Relaxed structures: Ca4Al6O13

In Ca4Al6O13, one Al atom in 12 was replaced by Na or Nb. All runs used one cell of 46 atoms, in which the atoms and the lattice relaxed.

Ca4Al6O13 (I-43m), relaxed in B3LYP:
{"group": "I-43m", "cell": {"a": 8.845}, "sites": [["Al", "12d", 0, 0.25, 0.5], ["Ca", "8c", 0.1546, 0.1546, 0.1546], ["O", "2a", 0, 0, 0], ["O", "24g", 0.0887, 0.3604, 0.6396]]}

Na substituting for Al in Ca4Al6O13 (I-43m), 1 in 12, spin-polarized, relaxed in PBEsol:
{"group": "P-4", "cell": {"a": 8.681, "c": 8.805}, "sites": [["Al", "1a", 0, 0, 0], ["Al", "1c", 0.5, 0.5, 0], ["Al", "1d", 0.5, 0.5, 0.5], ["Al", "4h", 0.0197, 0.2528, 0.7682], ["Al", "4h", 0.2509, 0.5303, 0.7523], ["Ca", "4h", 0.1235, 0.3274, 0.1009], ["Ca", "4h", 0.1705, 0.6317, 0.4057], ["Na", "1b", 0, 0, 0.5], ["O", "2g", 0, 0.5, 0.259], ["O", "4h", 0.0718, 0.824, 0.9284], ["O", "4h", 0.112, 0.8625, 0.3153], ["O", "4h", 0.1308, 0.668, 0.6591], ["O", "4h", 0.1426, 0.3919, 0.8497], ["O", "4h", 0.3364, 0.4344, 0.5967], ["O", "4h", 0.383, 0.3842, 0.1231]]}

Na substituting for Al in Ca4Al6O13 (I-43m), 1 in 12, spin-polarized, relaxed in r2SCAN:
{"group": "P-4", "cell": {"a": 8.696, "c": 8.844}, "sites": [["Al", "1a", 0, 0, 0], ["Al", "1c", 0.5, 0.5, 0], ["Al", "1d", 0.5, 0.5, 0.5], ["Al", "4h", 0.0168, 0.2536, 0.7687], ["Al", "4h", 0.2514, 0.5277, 0.7519], ["Ca", "4h", 0.1264, 0.3294, 0.0993], ["Ca", "4h", 0.1693, 0.6326, 0.4056], ["Na", "1b", 0, 0, 0.5], ["O", "2g", 0, 0.5, 0.2589], ["O", "4h", 0.0717, 0.8263, 0.9267], ["O", "4h", 0.1119, 0.8686, 0.3176], ["O", "4h", 0.1323, 0.6662, 0.6611], ["O", "4h", 0.1437, 0.3886, 0.8462], ["O", "4h", 0.3383, 0.4344, 0.5974], ["O", "4h", 0.3821, 0.6132, 0.8779]]}

Na substituting for Al in Ca4Al6O13 (I-43m), 1 in 12, spin-polarized, relaxed in HSE06:
{"group": "P-4", "cell": {"a": 8.715, "c": 8.899}, "sites": [["Al", "1a", 0, 0, 0], ["Al", "1c", 0.5, 0.5, 0], ["Al", "1d", 0.5, 0.5, 0.5], ["Al", "4h", 0.013, 0.2543, 0.7681], ["Al", "4h", 0.2514, 0.5234, 0.7516], ["Ca", "4h", 0.1317, 0.3334, 0.0962], ["Ca", "4h", 0.1662, 0.6351, 0.4052], ["Na", "1b", 0, 0, 0.5], ["O", "2g", 0, 0.5, 0.2576], ["O", "4h", 0.075, 0.8307, 0.9222], ["O", "4h", 0.1145, 0.874, 0.3225], ["O", "4h", 0.1337, 0.6621, 0.6606], ["O", "4h", 0.1419, 0.3864, 0.8451], ["O", "4h", 0.3423, 0.4303, 0.6], ["O", "4h", 0.3788, 0.6092, 0.8795]]}

Na substituting for Al in Ca4Al6O13 (I-43m), 1 in 12, spin-polarized, relaxed in B3LYP:
{"group": "P-4", "cell": {"a": 8.84, "c": 8.961}, "sites": [["Al", "1a", 0, 0, 0], ["Al", "1c", 0.5, 0.5, 0], ["Al", "1d", 0.5, 0.5, 0.5], ["Al", "4h", 0.0097, 0.2571, 0.7657], ["Al", "4h", 0.2511, 0.5153, 0.7533], ["Ca", "4h", 0.1411, 0.338, 0.0994], ["Ca", "4h", 0.1645, 0.636, 0.4091], ["Na", "1b", 0, 0, 0.5], ["O", "2g", 0, 0.5, 0.2579], ["O", "4h", 0.0796, 0.844, 0.9078], ["O", "4h", 0.1237, 0.1347, 0.6598], ["O", "4h", 0.1351, 0.6525, 0.6643], ["O", "4h", 0.1389, 0.3832, 0.8483], ["O", "4h", 0.3484, 0.4268, 0.6045], ["O", "4h", 0.3739, 0.602, 0.8827]]}

Nb substituting for Al in Ca4Al6O13 (I-43m), 1 in 12, relaxed in PBEsol:
{"group": "P-4", "cell": {"a": 8.873, "c": 8.622}, "sites": [["Al", "1a", 0, 0, 0], ["Al", "1c", 0.5, 0.5, 0], ["Al", "1d", 0.5, 0.5, 0.5], ["Al", "4h", 0.005, 0.7403, 0.7462], ["Al", "4h", 0.2555, 0.4885, 0.7515], ["Ca", "4h", 0.1461, 0.6563, 0.4057], ["Ca", "4h", 0.1592, 0.3451, 0.104], ["Nb", "1b", 0, 0, 0.5], ["O", "2g", 0, 0.5, 0.2504], ["O", "4h", 0.0782, 0.1924, 0.5662], ["O", "4h", 0.0896, 0.8618, 0.8831], ["O", "4h", 0.1433, 0.6251, 0.6619], ["O", "4h", 0.1435, 0.3504, 0.8432], ["O", "4h", 0.3576, 0.588, 0.8923], ["O", "4h", 0.372, 0.3971, 0.6157]]}

Nb substituting for Al in Ca4Al6O13 (I-43m), 1 in 12, relaxed in r2SCAN:
{"group": "P-4", "cell": {"a": 8.898, "c": 8.614}, "sites": [["Al", "1a", 0, 0, 0], ["Al", "1c", 0.5, 0.5, 0], ["Al", "1d", 0.5, 0.5, 0.5], ["Al", "4h", 0.0039, 0.7392, 0.7462], ["Al", "4h", 0.2555, 0.489, 0.7519], ["Ca", "4h", 0.1476, 0.6569, 0.4068], ["Ca", "4h", 0.1602, 0.3433, 0.1045], ["Nb", "1b", 0, 0, 0.5], ["O", "2g", 0, 0.5, 0.2506], ["O", "4h", 0.0767, 0.1939, 0.5663], ["O", "4h", 0.0861, 0.8609, 0.8833], ["O", "4h", 0.1439, 0.6259, 0.6651], ["O", "4h", 0.1443, 0.3509, 0.8417], ["O", "4h", 0.3578, 0.586, 0.8927], ["O", "4h", 0.3708, 0.4001, 0.6149]]}

Nb substituting for Al in Ca4Al6O13 (I-43m), 1 in 12, relaxed in HSE06:
{"group": "P-4", "cell": {"a": 8.902, "c": 8.625}, "sites": [["Al", "1a", 0, 0, 0], ["Al", "1c", 0.5, 0.5, 0], ["Al", "1d", 0.5, 0.5, 0.5], ["Al", "4h", 0.0032, 0.7394, 0.7462], ["Al", "4h", 0.2554, 0.4898, 0.7522], ["Ca", "4h", 0.1487, 0.6559, 0.4078], ["Ca", "4h", 0.1596, 0.3427, 0.1042], ["Nb", "1b", 0, 0, 0.5], ["O", "2g", 0, 0.5, 0.2509], ["O", "4h", 0.0773, 0.1925, 0.5673], ["O", "4h", 0.0853, 0.8608, 0.8834], ["O", "4h", 0.1435, 0.6266, 0.6657], ["O", "4h", 0.1442, 0.3517, 0.8418], ["O", "4h", 0.3586, 0.5865, 0.8923], ["O", "4h", 0.3698, 0.4014, 0.6144]]}

Nb substituting for Al in Ca4Al6O13 (I-43m), 1 in 12, relaxed in B3LYP:
{"group": "P-4", "cell": {"a": 8.961, "c": 8.677}, "sites": [["Al", "1a", 0, 0, 0], ["Al", "1c", 0.5, 0.5, 0], ["Al", "1d", 0.5, 0.5, 0.5], ["Al", "4h", 0.0014, 0.7383, 0.7475], ["Al", "4h", 0.2554, 0.4918, 0.753], ["Ca", "4h", 0.1515, 0.6545, 0.4094], ["Ca", "4h", 0.1588, 0.3408, 0.1046], ["Nb", "1b", 0, 0, 0.5], ["O", "2g", 0, 0.5, 0.2521], ["O", "4h", 0.0793, 0.1909, 0.5712], ["O", "4h", 0.0826, 0.8598, 0.8841], ["O", "4h", 0.1428, 0.6277, 0.6676], ["O", "4h", 0.1441, 0.3548, 0.8426], ["O", "4h", 0.361, 0.5877, 0.8909], ["O", "4h", 0.3678, 0.4046, 0.6136]]}
